Trigonal Zn3CTe from first principles

This crystal was modelled from Zn3CSe (P3m1; itself made from Mg3As2 by substitution) by replacing Se by Te.

How was it computed?
We optimised the atoms and lattice with plane-wave PBEsol in VASP, keeping the symmetry. For comparison we relaxed it with the machine-learned potential MACE-MPA-0.

Computing times, on virtual CPUs of a shared server
Method | k-points | One run
PBEsol (VASP) | 13×13×6 | 3.7 min on 1 CPU
MACE-MPA-0 | n/a | under 1 s on 1 CPU
One run is the wall time to compute the 5-atom cell from scratch, at fixed geometry with those k-points, plus any analysis of its bands, orbitals and charges, which differs between methods.

A machine-learned potential finds that this structure, once disturbed, distorts and gains at least 153 meV per atom. The density of states is a broadened average over interpolated bands, and can be 20% or more from the value at the Fermi level itself. The formation energy's elemental references include diamond-cubic C.

Where are the atoms?
The crystal is trigonal (P3m1). Its primitive cell in POSCAR format:
Zn3CTe
1.0
3.714 0 0
-1.857 3.2164 0
0 0 6.7949
C Zn Te
1 3 1
Direct
0.6667 0.3333 0.2596
0 0 0.3002
0.6667 0.3333 0.5582
0.3333 0.6667 0.0915
0 0 0.7905

What is known of its stability?
At 0 K, MACE-MPA-0 finds it unstable against strain. In PBEsol it is unstable against its elements.

What does the calculation predict?
Formation energy (eV/atom): PBEsol gives 0.457, MACE-MPA-0 gives 0.465
Volume per atom (Å³): PBEsol gives 16.23, MACE-MPA-0 gives 17.50
Density of states at E_F (states/eV per atom): PBEsol gives 0.19

It has no band gap in PBEsol, and the states at the Fermi level are mainly Te p and Zn s.